Crystal record: Ta6PdRhPt4 (I4/mmm)

Ta6PdRhPt4 was built from Ta3RhPt2 (P4/mmm) by replacing 50% of the Rh by Pd in an ordered pattern.

Structure relaxed by r2SCAN in our DFT code. Relaxed separately: the hybrid HSE06 (our DFT code), the machine-learned potential PET-MAD-S 1.6 and MS0 (VASP).

Computing times, on virtual CPUs of a shared AMD EPYC server
Method | k-points | One run
r2SCAN (our DFT code) | 8×8×8 | 2.1 min on 1 CPU
LAK (VASP) | 8×8×8 | not given
MS0 (VASP) | 8×8×8 | not given
HSE06 (our DFT code) | 8×8×8 | 98 s on 16 CPUs
HISS (our DFT code) | 8×8×8 | 2.3 min on 16 CPUs
PET-MAD-S 1.6 | n/a | under 1 s on 1 CPU
One run is the wall time to compute the 12-atom cell from scratch, at fixed geometry with those k-points, plus any analysis of its bands, orbitals and charges, which differs between methods.

HSE06 tends to make a metal's bands too wide and its moments too large, so a GGA is often nearer to measurement. MS0 is the first meta-GGA “made simple”. The density of states is a broadened average over interpolated bands, and can be 20% or more from the value at the Fermi level itself. The k-mesh alone can make changes of about 3% in the density of states, so its trend here is hardly resolved.

Property | Method and value
Formation energy (eV/atom) | r2SCAN gives −0.588, HSE06 gives −0.675, PET-MAD-S 1.6 gives −0.563, MS0 gives −0.656
Volume per atom (Å³) | r2SCAN gives 16.02, HSE06 gives 15.92, PET-MAD-S 1.6 gives 16.03, MS0 gives 15.62
Bulk modulus (GPa) | r2SCAN gives 257, PET-MAD-S 1.6 gives 230
Density of states within 0.4 eV of E_F (states/eV per atom) | r2SCAN gives 0.59, HSE06 gives 0.46, MS0 gives 0.56
Shear modulus (GPa) | r2SCAN gives 112, PET-MAD-S 1.6 gives 101

It has no band gap in r2SCAN. It has none in HSE06 or HISS either.

At 0 K, PBEsol in our DFT code finds no imaginary vibration at the zone centre.

The crystal is tetragonal, I4/mmm (No. 139), with a = 3.969 Å, c = 24.406 Å. Its sites are Pd 2b (0, 0, 1/2); Rh 2a (0, 0, 0); Ta 4d (0, 1/2, 1/4), 8g (0, 1/2, 0.0816); Pt 4e (0, 0, 0.3343), 4e (0, 0, 0.1669).